Magnetic moments of SrMn2P4 (Fddd)

The starting structure is that of SrNi2P4 (Fddd), with Ni replaced by Mn.

VASP relaxed the atoms and the lattice in PBE, with PBE PAW potentials (P, Mn_pv, Sr_sv), a 520 eV cutoff, Gaussian smearing of 0.1 eV and 6×6×6 k-points along the computed cell's own vectors. The spins are collinear and spin–orbit coupling is left out, so no moment has an orbital part. An atom's moment is the part within a sphere round it, so the atoms' moments needn't add up to the cell's. In a test, a search of spin orders like the one below ended with antiparallel spins for three in four known antiferromagnets, and with parallel ones for seven in eight ferromagnets.

Computing times, on virtual CPUs of a shared Intel Xeon server
Method | k-points | Work | Runs | Total CPU time
PBE (VASP) | 6×6×6 | 1 cell of 14 atoms, relaxed | 6 | 10 h
A total includes any relaxation, mostly from another method's geometry, and further runs for band edges, spin states, other properties or references, whose cells and meshes can differ.

The PBE formation energy is against the pure elements, each relaxed by the same method, and has no fitted corrections. In a test on known compounds, such values lay typically 0.05 eV per atom from measured enthalpies, and over 0.18 in one case of ten. It doesn't show whether the crystal is stable against other compounds.

Property | Method and value
Net spin moment of the 14-atom cell | PBE gives 0.65 μB
Formation energy | PBE gives −0.588 eV/atom
Volume | PBE gives 17.26 Å³ per atom

In PBE the state given has parallel spins, and no gap or one of under 0.1 eV. Its spins started with sizes of 4 μB on Mn. The crystal was first relaxed from a start with parallel spins, and two other patterns of signs were then tried at that geometry. The first state is the one given. The nearest other had antiparallel spins that cancel, and lay within 1 meV per atom of Mn of it, above or below. So small a difference leaves the true order open. The relaxation kept the symmetry of the atoms and their starting spins. Any distortions of under 0.02 Å were then averaged out.

The crystal is orthorhombic (Fddd). Its 14-atom cell in POSCAR format:
SrMn2P4
1.0
5.3099 0 0
-2.6549 -4.7253 0
-2.6549 0 -9.6333
P Mn Sr
8 4 2
Direct
0.201 0.6228 0.8832
0.695 0.3772 0.1168
0.4218 0.6228 0.1168
0.6822 0.3772 0.8832
0.549 0.8772 0.6168
0.055 0.1228 0.3832
0.3282 0.8772 0.3832
0.0678 0.1228 0.6168
0.378 0 0.756
0.622 0 0.244
0.372 0.5 0.744
0.128 0.5 0.256
0 0 0
0.75 0.5 0.5

Spin moments in μB, in the same order of atoms:
PBE: −0.01 −0.01 −0.01 −0.01 −0.01 −0.01 −0.01 −0.01 0.19 0.19 0.19 0.19 0.00 0.00